Relaxed structures: YC2

In YC2, every C atom was replaced by B or Si. Each began in the structure of YC2, and the atoms and the lattice relaxed within its symmetry.

YB2 (I4/mmm), unstable to distortion according to a learned potential, relaxed in r2SCAN (our DFT code):
{"group": "I4/mmm", "cell": {"a": 3.756, "c": 6.732}, "sites": [["B", "4e", 0, 0, 0.3865], ["Y", "2a", 0, 0, 0]]}

YB2 (I4/mmm), unstable to distortion according to a learned potential, relaxed in PBE (VASP):
{"group": "I4/mmm", "cell": {"a": 3.733, "c": 6.704}, "sites": [["B", "4e", 0, 0, 0.3851], ["Y", "2a", 0, 0, 0]]}

YSi2 (I4/mmm), unstable to distortion according to a learned potential, relaxed in r2SCAN (our DFT code):
{"group": "I4/mmm", "cell": {"a": 4.093, "c": 7.892}, "sites": [["Si", "4e", 0, 0, 0.3598], ["Y", "2a", 0, 0, 0]]}

YSi2 (I4/mmm), unstable to distortion according to a learned potential, relaxed in PBE (VASP):
{"group": "I4/mmm", "cell": {"a": 4.056, "c": 7.925}, "sites": [["Si", "4e", 0, 0, 0.3585], ["Y", "2a", 0, 0, 0]]}

YB2 (I4/mmm), held on the lattice of YC2, relaxed in r2SCAN (our DFT code):
{"group": "I4/mmm", "cell": {"a": 3.676, "c": 6.185}, "sites": [["B", "4e", 0, 0, 0.3784], ["Y", "2a", 0, 0, 0]]}

YB2 (I4/mmm), held on the lattice of YC2, relaxed in PBE (VASP):
{"group": "I4/mmm", "cell": {"a": 3.677, "c": 6.19}, "sites": [["B", "4e", 0, 0, 0.3775], ["Y", "2a", 0, 0, 0]]}
